Relaxed structures from a DFT study of N on Si's site in Si (Fd-3m); N relaxed off the site

They can include metastable forms, forms that only their symmetry keeps from distorting, and reference structures, such as a clean host or a free molecule. Many lattices were held, and may come from another functional.

A supercell with the defect (1 N and 63 Si atoms, charge -1), relaxed in r2SCAN:
64
Lattice="0 0 10.8796 0 -10.8796 0 10.8796 0 0" pbc="T T T"
N 1.113 -10.632 0.248
Si 3.4 -2.04 0.645
Si 6.135 -10.205 0.676
Si 3.293 -7.604 0.687
Si 0.685 -4.775 0.676
Si 6.101 -4.741 0.681
Si 8.965 -1.933 0.687
Si 8.833 -7.473 0.764
Si 1.912 -0.551 1.693
Si 10.215 -8.855 2.025
Si 4.763 -8.841 2.039
Si 4.742 -3.382 2.039
Si 10.202 -3.402 2.039
Si 2.01 -6.158 2.053
Si 7.452 -6.091 2.053
Si 7.518 -0.65 2.053
Si 3.293 -10.193 3.276
Si 0.674 -1.933 3.276
Si 8.833 -10.117 3.407
Si 0.597 -7.473 3.407
Si 6.101 -7.467 3.413
Si 3.38 -4.764 3.381
Si 8.827 -4.74 3.413
Si 6.124 -2.02 3.381
Si 2.01 -8.827 4.722
Si 2.021 -3.355 4.698
Si 4.716 -0.66 4.698
Si 10.188 -0.65 4.722
Si 7.452 -8.827 4.789
Si 4.733 -6.111 4.77
Si 10.188 -6.091 4.789
Si 7.471 -3.372 4.77
Si 0.685 -10.205 6.106
Si 6.101 -10.2 6.14
Si 3.38 -7.5 6.117
Si 8.827 -7.467 6.14
Si 6.121 -4.761 6.119
Si 0.681 -4.741 6.14
Si 3.411 -2.051 6.078
Si 8.86 -2.019 6.117
Si 2.062 -0.702 7.447
Si 4.742 -8.841 7.499
Si 10.202 -8.841 7.478
Si 2.021 -6.182 7.525
Si 7.471 -6.111 7.508
Si 4.766 -3.405 7.475
Si 10.202 -3.382 7.499
Si 7.543 -0.66 7.525
Si 3.4 -10.235 8.841
Si 3.411 -4.802 8.829
Si 6.163 -2.051 8.829
Si 0.716 -2.039 8.841
Si 8.965 -10.193 8.947
Si 0.674 -7.604 8.948
Si 6.124 -7.499 8.861
Si 8.86 -4.764 8.861
Si 7.518 -8.827 10.23
Si 4.716 -6.182 10.22
Si 10.188 -6.158 10.23
Si 2.062 -3.433 10.179
Si 7.542 -3.355 10.22
Si 4.794 -0.702 10.179
Si 1.912 -9.188 10.329
Si 10.547 -0.551 10.329

A supercell with the defect (1 N and 215 Si atoms, charge -1), relaxed in r2SCAN:
216
Lattice="0 0 16.3194 0 -16.3194 0 16.3194 0 0" pbc="T T T"
N 1.136 -16.098 0.223
Si 3.406 -2.048 0.642
Si 6.114 -15.651 0.67
Si 11.583 -15.635 0.685
Si 3.273 -13.059 0.689
Si 8.84 -12.926 0.681
Si 0.673 -10.225 0.685
Si 6.074 -10.249 0.676
Si 11.543 -10.185 0.692
Si 3.396 -7.491 0.676
Si 8.83 -7.472 0.677
Si 14.284 -7.482 0.681
Si 0.689 -4.756 0.67
Si 6.116 -4.759 0.668
Si 11.607 -4.716 0.676
Si 8.849 -2.039 0.676
Si 14.417 -1.915 0.689
Si 14.278 -12.92 0.77
Si 1.911 -0.553 1.682
Si 4.751 -14.286 2.034
Si 10.207 -14.279 2.042
Si 15.667 -14.309 2.011
Si 7.471 -11.567 2.038
Si 4.746 -8.857 2.039
Si 10.183 -8.825 2.042
Si 15.637 -8.849 2.041
Si 2.038 -6.121 2.033
Si 7.471 -6.113 2.036
Si 12.925 -6.113 2.038
Si 4.753 -3.395 2.024
Si 10.215 -3.388 2.04
Si 15.644 -3.393 2.034
Si 7.479 -0.68 2.033
Si 2.003 -11.605 2.057
Si 12.897 -11.539 2.051
Si 12.962 -0.645 2.057
Si 3.273 -15.631 3.261
Si 0.67 -1.915 3.261
Si 8.84 -15.64 3.395
Si 14.278 -15.55 3.4
Si 0.589 -12.92 3.4
Si 6.11 -12.925 3.395
Si 11.55 -12.908 3.412
Si 3.38 -10.223 3.388
Si 8.826 -10.196 3.398
Si 14.266 -10.192 3.412
Si 0.678 -7.483 3.394
Si 6.107 -7.481 3.391
Si 11.553 -7.468 3.399
Si 14.283 -4.752 3.395
Si 3.391 -4.746 3.385
Si 8.839 -4.75 3.391
Si 6.103 -2.033 3.385
Si 11.581 -2.022 3.388
Si 2.003 -14.263 4.716
Si 2.021 -3.319 4.673
Si 4.677 -0.664 4.673
Si 15.621 -0.645 4.716
Si 7.471 -14.282 4.753
Si 12.897 -14.269 4.781
Si 4.749 -11.564 4.756
Si 10.183 -11.555 4.765
Si 15.627 -11.539 4.781
Si 2.031 -8.849 4.756
Si 7.467 -8.836 4.76
Si 12.913 -8.825 4.766
Si 4.746 -6.113 4.75
Si 10.194 -6.109 4.76
Si 15.64 -6.113 4.753
Si 7.471 -3.389 4.751
Si 12.922 -3.391 4.756
Si 10.207 -0.674 4.756
Si 0.673 -15.635 6.095
Si 6.074 -15.644 6.071
Si 11.543 -15.629 6.136
Si 3.38 -12.933 6.097
Si 8.826 -12.922 6.125
Si 14.266 -12.908 6.129
Si 0.667 -10.185 6.136
Si 6.108 -10.202 6.118
Si 11.555 -10.197 6.124
Si 3.392 -7.483 6.109
Si 8.836 -7.478 6.117
Si 14.28 -7.468 6.125
Si 6.117 -4.76 6.108
Si 11.56 -4.75 6.118
Si 0.683 -4.716 6.071
Si 3.386 -2.028 6.088
Si 8.841 -2.034 6.109
Si 14.29 -2.022 6.097
Si 4.746 -14.281 7.463
Si 10.182 -14.278 7.496
Si 15.637 -14.279 7.471
Si 2.031 -11.565 7.471
Si 7.467 -11.56 7.485
Si 12.913 -11.555 7.495
Si 4.749 -8.841 7.479
Si 10.195 -8.837 7.483
Si 15.636 -8.825 7.496
Si 2.031 -6.105 7.453
Si 7.476 -6.118 7.476
Si 12.918 -6.109 7.485
Si 4.751 -3.394 7.456
Si 10.199 -3.391 7.479
Si 15.639 -3.388 7.464
Si 2.031 -0.673 7.462
Si 7.463 -0.673 7.453
Si 12.923 -0.674 7.471
Si 3.396 -15.644 8.829
Si 8.83 -15.643 8.848
Si 14.284 -15.639 8.838
Si 0.678 -12.926 8.838
Si 6.107 -12.929 8.839
Si 3.392 -10.212 8.837
Si 8.836 -10.203 8.842
Si 0.681 -7.472 8.849
Si 6.118 -7.486 8.834
Si 11.561 -7.478 8.842
Si 3.401 -4.765 8.819
Si 8.844 -4.761 8.835
Si 14.287 -4.749 8.84
Si 0.682 -2.039 8.83
Si 6.123 -2.043 8.819
Si 11.569 -2.034 8.838
Si 11.553 -12.922 8.853
Si 14.28 -10.195 8.853
Si 2.038 -14.287 10.199
Si 7.471 -14.284 10.207
Si 12.925 -14.282 10.207
Si 4.746 -11.57 10.207
Si 10.193 -11.56 10.212
Si 15.64 -11.567 10.207
Si 2.031 -8.868 10.215
Si 7.476 -8.844 10.202
Si 12.918 -8.835 10.212
Si 4.757 -6.128 10.192
Si 10.202 -6.118 10.203
Si 15.642 -6.112 10.208
Si 2.043 -3.409 10.182
Si 7.486 -3.399 10.192
Si 12.928 -3.388 10.207
Si 4.767 -0.685 10.182
Si 10.225 -0.673 10.215
Si 15.645 -0.68 10.199
Si 6.129 -4.771 11.549
Si 3.417 -2.06 11.53
Si 0.689 -15.65 11.564
Si 6.116 -15.652 11.562
Si 11.607 -15.644 11.604
Si 3.391 -12.935 11.575
Si 8.838 -12.929 11.571
Si 14.283 -12.925 11.568
Si 0.683 -10.249 11.604
Si 6.117 -10.213 11.561
Si 11.56 -10.202 11.57
Si 3.401 -7.501 11.555
Si 8.844 -7.486 11.56
Si 14.287 -7.48 11.571
Si 0.691 -4.758 11.562
Si 11.571 -4.759 11.561
Si 8.859 -2.043 11.555
Si 14.293 -2.033 11.575
Si 4.753 -14.296 12.925
Si 10.215 -14.28 12.932
Si 15.644 -14.286 12.928
Si 7.471 -11.57 12.932
Si 12.922 -11.564 12.929
Si 4.751 -8.865 12.927
Si 15.638 -8.857 12.932
Si 10.199 -8.841 12.93
Si 2.043 -6.138 12.911
Si 7.486 -6.128 12.921
Si 12.928 -6.113 12.932
Si 4.771 -3.413 12.907
Si 10.222 -3.393 12.927
Si 15.654 -3.395 12.925
Si 2.068 -0.71 12.893
Si 7.496 -0.685 12.911
Si 2.021 -11.648 13.002
Si 13.005 -0.663 13.002
Si 3.406 -15.678 14.273
Si 8.849 -15.644 14.282
Si 6.103 -12.935 14.287
Si 11.581 -12.932 14.298
Si 3.386 -10.232 14.292
Si 8.841 -10.211 14.286
Si 14.29 -10.223 14.298
Si 0.682 -7.491 14.282
Si 6.123 -7.501 14.277
Si 11.569 -7.482 14.286
Si 3.417 -4.79 14.261
Si 8.859 -4.765 14.277
Si 14.293 -4.745 14.287
Si 6.148 -2.06 14.261
Si 0.717 -2.047 14.273
Si 11.59 -2.028 14.292
Si 14.417 -15.631 14.405
Si 0.67 -13.059 14.405
Si 7.479 -14.287 15.64
Si 10.207 -11.564 15.647
Si 2.031 -8.858 15.647
Si 7.463 -8.868 15.647
Si 12.923 -8.849 15.647
Si 4.767 -6.138 15.635
Si 10.225 -6.105 15.647
Si 15.645 -6.121 15.64
Si 2.068 -3.427 15.611
Si 7.496 -3.409 15.635
Si 4.785 -0.71 15.611
Si 10.216 -0.673 15.647
Si 12.962 -14.263 15.675
Si 4.677 -11.648 15.657
Si 15.621 -11.605 15.675
Si 13.005 -3.319 15.657
Si 1.911 -14.638 15.767
Si 15.996 -0.553 15.767

A supercell with the defect (1 N and 63 Si atoms, charge -1), relaxed in HSE06 with r2SCAN's correction to the forces for the k-mesh:
64
Lattice="0 0 10.8634 0 -10.8634 0 10.8634 0 0" pbc="T T T"
N 1.119 -10.632 0.234
Si 3.396 -2.045 0.639
Si 6.127 -10.197 0.669
Si 3.286 -7.603 0.682
Si 0.685 -4.776 0.669
Si 6.093 -4.742 0.674
Si 8.954 -1.935 0.682
Si 8.823 -7.472 0.764
Si 1.905 -0.554 1.682
Si 10.219 -8.868 1.998
Si 4.755 -8.834 2.032
Si 2.002 -6.156 2.048
Si 7.438 -6.087 2.048
Si 4.734 -3.383 2.032
Si 10.185 -3.404 2.032
Si 7.507 -0.651 2.048
Si 3.286 -10.184 3.263
Si 0.671 -1.935 3.263
Si 8.823 -10.102 3.394
Si 0.59 -7.472 3.394
Si 6.09 -7.462 3.404
Si 3.374 -4.765 3.369
Si 8.813 -4.739 3.404
Si 6.116 -2.023 3.369
Si 2.002 -8.818 4.71
Si 2.015 -3.355 4.685
Si 4.706 -0.664 4.685
Si 10.169 -0.651 4.71
Si 7.438 -8.818 4.779
Si 4.722 -6.106 4.76
Si 10.169 -6.087 4.779
Si 7.457 -3.371 4.76
Si 0.685 -10.197 6.09
Si 6.093 -10.192 6.124
Si 3.374 -7.497 6.101
Si 8.813 -7.462 6.127
Si 6.112 -4.761 6.105
Si 0.68 -4.742 6.124
Si 3.407 -2.056 6.062
Si 8.848 -2.023 6.101
Si 2.058 -0.707 7.432
Si 4.734 -8.834 7.483
Si 10.185 -8.834 7.463
Si 2.015 -6.181 7.511
Si 7.457 -6.106 7.495
Si 4.757 -3.406 7.46
Si 10.185 -3.383 7.483
Si 7.532 -0.664 7.511
Si 3.396 -10.227 8.821
Si 6.116 -7.497 8.843
Si 3.407 -4.804 8.81
Si 8.848 -4.765 8.843
Si 6.155 -2.056 8.81
Si 0.715 -2.045 8.821
Si 8.954 -10.184 8.931
Si 0.671 -7.603 8.931
Si 7.507 -8.818 10.215
Si 4.706 -6.181 10.202
Si 10.169 -6.156 10.215
Si 2.058 -3.434 10.159
Si 7.532 -3.355 10.202
Si 4.785 -0.707 10.159
Si 1.905 -9.184 10.312
Si 10.535 -0.554 10.312

A supercell with the defect (1 N and 63 Si atoms, charge -1), relaxed in PBEsol with r2SCAN's correction to the forces for the k-mesh:
64
Lattice="0 0 10.8716 0 -10.8716 0 10.8716 0 0" pbc="T T T"
N 1.095 -10.615 0.259
Si 3.393 -2.041 0.645
Si 6.131 -10.205 0.669
Si 3.288 -7.608 0.678
Si 0.686 -4.779 0.669
Si 6.099 -4.747 0.669
Si 8.959 -1.937 0.678
Si 8.834 -7.482 0.754
Si 1.902 -0.55 1.696
Si 10.227 -8.875 1.999
Si 4.757 -8.841 2.034
Si 2.011 -6.159 2.047
Si 7.45 -6.097 2.047
Si 4.738 -3.385 2.034
Si 10.193 -3.405 2.034
Si 7.511 -0.658 2.047
Si 3.288 -10.196 3.267
Si 0.677 -1.936 3.267
Si 8.834 -10.12 3.393
Si 0.601 -7.481 3.393
Si 6.098 -7.47 3.405
Si 3.378 -4.768 3.373
Si 8.822 -4.746 3.405
Si 6.12 -2.026 3.373
Si 2.011 -8.827 4.715
Si 2.017 -3.356 4.689
Si 4.708 -0.664 4.69
Si 10.179 -0.659 4.715
Si 7.449 -8.827 4.777
Si 4.728 -6.112 4.762
Si 10.179 -6.097 4.777
Si 7.464 -3.375 4.762
Si 0.686 -10.205 6.095
Si 6.099 -10.205 6.127
Si 3.378 -7.501 6.107
Si 8.822 -7.469 6.129
Si 6.118 -4.766 6.108
Si 0.686 -4.747 6.127
Si 3.409 -2.057 6.069
Si 8.853 -2.026 6.107
Si 2.058 -0.706 7.44
Si 4.738 -8.84 7.489
Si 10.193 -8.841 7.469
Si 2.017 -6.185 7.518
Si 7.464 -6.112 7.499
Si 4.76 -3.408 7.466
Si 10.192 -3.385 7.489
Si 7.537 -0.664 7.518
Si 3.393 -10.229 8.833
Si 6.12 -7.501 8.849
Si 3.409 -4.806 8.818
Si 8.853 -4.768 8.849
Si 6.158 -2.057 8.817
Si 0.71 -2.041 8.833
Si 8.959 -10.196 8.938
Si 0.677 -7.607 8.938
Si 7.511 -8.827 10.216
Si 4.708 -6.185 10.21
Si 10.18 -6.159 10.216
Si 2.058 -3.434 10.169
Si 7.537 -3.356 10.21
Si 4.786 -0.706 10.169
Si 1.902 -9.179 10.324
Si 10.53 -0.551 10.324
